Relaxed structures: Ti2CGe

Biaxial strain was applied to Ti2CGe in the (0001) plane. Positive strain is tensile. Indices refer to the conventional cell of the ordered crystal (P63/mmc). The atoms and the rest of the lattice relaxed, so that the only stress is the imposed one.

Ti2CGe (P63/mmc), relaxed in PBEsol:
{"group": "P6_3/mmc", "cell": {"a": 3.053, "c": 12.884}, "sites": [["C", "2a", 0, 0, 0], ["Ge", "2d", "1/3", "2/3", 0.75], ["Ti", "4f", "1/3", "2/3", 0.0892]]}

Ti2CGe (P63/mmc), +1% biaxial strain in the (0001) plane, relaxed in PBEsol:
{"group": "P6_3/mmc", "cell": {"a": 3.084, "c": 12.8}, "sites": [["C", "2a", 0, 0, 0], ["Ge", "2d", "1/3", "2/3", 0.75], ["Ti", "4f", "1/3", "2/3", 0.089]]}

Ti2CGe (P63/mmc), +1% biaxial strain in the (0001) plane, relaxed in r2SCAN:
{"group": "P6_3/mmc", "cell": {"a": 3.115, "c": 12.832}, "sites": [["C", "2a", 0, 0, 0], ["Ge", "2d", "1/3", "2/3", 0.75], ["Ti", "4f", "1/3", "2/3", 0.0892]]}

Ti2CGe (P63/mmc), +2% biaxial strain in the (0001) plane, relaxed in PBEsol:
{"group": "P6_3/mmc", "cell": {"a": 3.114, "c": 12.722}, "sites": [["C", "2a", 0, 0, 0], ["Ge", "2d", "1/3", "2/3", 0.75], ["Ti", "4f", "1/3", "2/3", 0.0889]]}

Ti2CGe (P63/mmc), +2% biaxial strain in the (0001) plane, relaxed in r2SCAN:
{"group": "P6_3/mmc", "cell": {"a": 3.146, "c": 12.759}, "sites": [["C", "2a", 0, 0, 0], ["Ge", "2d", "1/3", "2/3", 0.75], ["Ti", "4f", "1/3", "2/3", 0.0891]]}

Ti2CGe (P63/mmc), +3% biaxial strain in the (0001) plane, relaxed in PBEsol:
{"group": "P6_3/mmc", "cell": {"a": 3.145, "c": 12.649}, "sites": [["C", "2a", 0, 0, 0], ["Ge", "2d", "1/3", "2/3", 0.75], ["Ti", "4f", "1/3", "2/3", 0.0888]]}

Ti2CGe (P63/mmc), +3% biaxial strain in the (0001) plane, relaxed in r2SCAN:
{"group": "P6_3/mmc", "cell": {"a": 3.177, "c": 12.687}, "sites": [["C", "2a", 0, 0, 0], ["Ge", "2d", "1/3", "2/3", 0.75], ["Ti", "4f", "1/3", "2/3", 0.089]]}

Ti2CGe (P63/mmc), +3% biaxial strain in the (0001) plane, other dimensions held, relaxed in PBEsol:
{"group": "P6_3/mmc", "cell": {"a": 3.145, "c": 12.884}, "sites": [["C", "2a", 0, 0, 0], ["Ge", "2d", "1/3", "2/3", 0.75], ["Ti", "4f", "1/3", "2/3", 0.0879]]}

Ti2CGe (P63/mmc), +3% biaxial strain in the (0001) plane, other dimensions held, relaxed in r2SCAN:
{"group": "P6_3/mmc", "cell": {"a": 3.177, "c": 12.91}, "sites": [["C", "2a", 0, 0, 0], ["Ge", "2d", "1/3", "2/3", 0.75], ["Ti", "4f", "1/3", "2/3", 0.0882]]}
